Relaxed structures: MgZn2O3

The Mg and Zn atoms of MgZn2O3 were arranged in different patterns on the sites that they share. All patterns used one cell of 12 atoms with 6 of these sites, and the atoms and the lattice relaxed.

MgZn2O3 (Cmc21), Cmc21 order with 56% unlike pairs, relaxed in PBEsol (VASP):
{"group": "Cmc2_1", "cell": {"a": 3.262, "b": 16.836, "c": 5.182}, "sites": [["Mg", "4a", 0, 0.3896, 0.9974], ["O", "4a", 0, 0.0562, 0.3826], ["O", "4a", 0, 0.278, 0.8821], ["O", "4a", 0, 0.3894, 0.3798], ["Zn", "4a", 0, 0.0552, 0.0003], ["Zn", "4a", 0, 0.2779, 0.4988]]}

MgZn2O3 (Cmc21), Cmc21 order with 44% unlike pairs, relaxed in PBEsol (VASP):
{"group": "Cmc2_1", "cell": {"a": 3.261, "b": 16.828, "c": 5.186}, "sites": [["Mg", "4a", 0, 0.4429, 0.4985], ["O", "4a", 0, 0.1108, 0.8811], ["O", "4a", 0, 0.222, 0.3775], ["O", "4a", 0, 0.4454, 0.8804], ["Zn", "4a", 0, 0.1108, 0.4989], ["Zn", "4a", 0, 0.2224, 0.9941]]}

MgZn2O3 (Cm), relaxed in PBEsol (VASP):
{"group": "Cm", "cell": {"a": 16.876, "b": 3.259, "c": 5.175, "beta": 90.0}, "sites": [["Mg", "2a", 0.1107, 0.5, 0.9953], ["Mg", "2a", 0.4432, 0.5, 0.9948], ["O", "2a", 0.0549, 0, 0.8847], ["O", "2a", 0.1104, 0.5, 0.3791], ["O", "2a", 0.2218, 0.5, 0.8798], ["O", "2a", 0.2772, 0, 0.378], ["O", "2a", 0.3891, 0, 0.8806], ["O", "2a", 0.4439, 0.5, 0.3782], ["Zn", "2a", 0.0551, 0, 0.5021], ["Zn", "2a", 0.2219, 0.5, 0.4968], ["Zn", "2a", 0.278, 0, 0.9933], ["Zn", "2a", 0.3884, 0, 0.4984]]}

MgZn2O3 (Cmc21), Cmc21 order with 33% unlike pairs, relaxed in PBEsol (VASP):
{"group": "Cmc2_1", "cell": {"a": 3.259, "b": 16.819, "c": 5.194}, "sites": [["Mg", "4a", 0, 0.2778, 0.5005], ["O", "4a", 0, 0.0565, 0.3775], ["O", "4a", 0, 0.2763, 0.8811], ["O", "4a", 0, 0.389, 0.3795], ["Zn", "4a", 0, 0.0549, 0.9946], ["Zn", "4a", 0, 0.3882, 0.9973]]}
